Computed properties of Mg4ZnCd5Se8Te2 (Cm)

Mg4ZnCd5Se8Te2 was modelled from Mg2Zn3Se4Te (R3m; itself made from ZnSe by substitution) by replacing 83.3% of the Zn by Cd in an ordered pattern.

Method
We optimised the atoms and lattice with plane-wave PBEsol in VASP, keeping the symmetry. We then ran the hybrid HSE06 (VASP) on the result. For comparison we relaxed it with the machine-learned potential SevenNet-l3i5+D3(BJ).

Computing times, on virtual CPUs of a shared Intel Xeon server
Method | k-points | One run
PBEsol (VASP) | 5×3×5 | 4.1 min on 4 CPUs
r2SCAN (VASP) | 5×3×5 | 6.3 min on 8 CPUs
HSE06 (VASP) | 3×2×3 | 9.1 min on 16 CPUs
SevenNet-l3i5+D3(BJ) | n/a | 1.1 s on 1 CPU
One run is the wall time to compute the 20-atom cell from scratch, at fixed geometry with those k-points, plus any analysis of its bands, orbitals and charges, which differs between methods.

Spin-orbit coupling is left out of the properties listed below, though the crystal holds Te.

Structure
The crystal is monoclinic, Cm (No. 8), with a = 35.249 Å, b = 4.297 Å, c = 7.440 Å, β = 94.0°. Its sites are Mg 2a (0.2043, 0, 0.402), 2a (0.7060, 0, 0.901), 2a (0.0939, 0, 0.698), 2a (0.5945, 0, 0.198); Cd 2a (0.9981, 0, 0.003), 2a (0.4968, 0, 0.496), 2a (0.3994, 0, 0.802), 2a (0.3045, 0, 0.104), 2a (0.8028, 0, 0.598); Zn 2a (0.9002, 0, 0.301); Se 2a (0.4742, 0, 0.825), 2a (0.9700, 0, 0.323), 2a (0.3796, 0, 0.143), 2a (0.8777, 0, 0.609), 2a (0.2770, 0, 0.425), 2a (0.7792, 0, 0.927), 2a (0.0730, 0, 0.025), 2a (0.5720, 0, 0.523); Te 2a (0.1732, 0, 0.726), 2a (0.6734, 0, 0.222).

Properties
Band gap (eV): PBEsol gives 0.62, HSE06 gives 1.60
Formation energy (eV/atom): PBEsol gives −0.735, SevenNet-l3i5+D3(BJ) gives −0.737
Volume per atom (Å³): PBEsol gives 28.10, SevenNet-l3i5+D3(BJ) gives 28.26
Harmonic-mean electron mass (m_e): PBEsol gives 0.104

In PBEsol the gap is direct in this ordered cell; the valence edge is mainly Te p; the conduction edge is mainly Se s and Cd s.